Monoclinic WNbAl6 from first principles

WNbAl6 was modelled from TiNbAl6 (C2/m; itself made from TiAl3 by substitution) by replacing Ti by W.

How was it computed?
Structure relaxed by PBEsol in the program VASP. Relaxed separately: the machine-learned potential PET-OMat-S.

Computing times, on virtual CPUs of a shared server
Method | k-points | One run
PBEsol (VASP) | 11×11×6 | 2.9 min on 4 CPUs
r2SCAN (VASP) | 11×11×6 | 5.4 min on 4 CPUs
PET-OMat-S | n/a | under 1 s on 1 CPU
One run is the wall time to compute the 8-atom cell from scratch, at fixed geometry with those k-points, plus any analysis of its bands, orbitals and charges, which differs between methods.

The density of states is a broadened average over interpolated bands, and can be 20% or more from the value at the Fermi level itself.

Where are the atoms?
{"space_group": "C2/m (No. 12)", "abc_angstrom": [9.21, 3.859, 7.526], "angles": [90, 114.13, 90], "sites": [["Al", "4i", 0.4981, 0, 0.2551], ["Al", "4i", 0.2496, 0, 0.3765], ["Al", "4i", 0.7498, 0, 0.1266], ["W", "2c", 0, 0, 0.5], ["Nb", "2a", 0, 0, 0]]}

What is known of its stability?
At 0 K, PET-OMat-S finds it unstable, with imaginary vibration in a supercell of 64 atoms (down to 42i cm⁻¹).

What does the calculation predict?
Property | PBEsol | PET-OMat-S
Formation energy (eV/atom) | −0.269 | −0.281
Volume per atom (Å³) | 15.26 | 15.57
Bulk modulus (GPa) | n/a | 133
Density of states at E_F (states/eV per atom) | 0.42 | n/a

It has no band gap in PBEsol.